Crystal record: Ba2Pt3O8 (R-3m)

This crystal was derived from Ca2Pt3O8 (R-3m) by replacing Ca by Ba.

We optimised the atoms and lattice with plane-wave LDA in VASP, keeping the symmetry. We then ran the hybrid HSE06 (VASP) and PBE (GPAW) on the result. For comparison we relaxed it with the machine-learned potential SevenNet-0.

Computing times, on virtual CPUs of a shared server
Method | k-points | One run
LDA (VASP) | 5×5×5 | not given
PBE (GPAW) | 5×5×5 | 7.1 min on 2 CPUs
HSE06 (VASP) | 3×3×3 | not given
SevenNet-0 | n/a | under 1 s on 1 CPU
One run is the wall time to compute the 13-atom cell from scratch, at fixed geometry with those k-points, plus any analysis of its bands, orbitals and charges, which differs between methods.

Spin-orbit coupling is left out of the properties listed below, though the crystal holds Pt.

data_Ba2Pt3O8
_symmetry_space_group_name_H-M 'R-3m'
_symmetry_Int_Tables_number 166
_cell_length_a 6.378
_cell_length_b 6.378
_cell_length_c 16.812
_cell_angle_alpha 90
_cell_angle_beta 90
_cell_angle_gamma 120
loop_
_atom_site_label
_atom_site_fract_x
_atom_site_fract_y
_atom_site_fract_z
O1 0 0 0.3875
O2 0.3766 0.1883 0.0608
Ba1 0 0 0.1421
Pt1 0 0.5 0

Ba has 6 O at 2.49 to 2.72 Å; Pt has 6 O at 2.01 to 2.05 Å.

Property | Method and value
Band gap (eV) | LDA gives 0.05, HSE06 gives 1.87, PBE gives 0.16
Formation energy (eV/atom) | LDA gives −1.595, SevenNet-0 gives −1.252
Volume per atom (Å³) | LDA gives 15.19, SevenNet-0 gives 16.04
Bulk modulus (GPa) | LDA gives 128, SevenNet-0 gives 93
Shear modulus (GPa) | LDA gives 31, SevenNet-0 gives 20
Debye temperature from elasticity (K) | LDA gives 262, SevenNet-0 gives 212

At 0 K, LDA finds no imaginary vibration at the zone centre.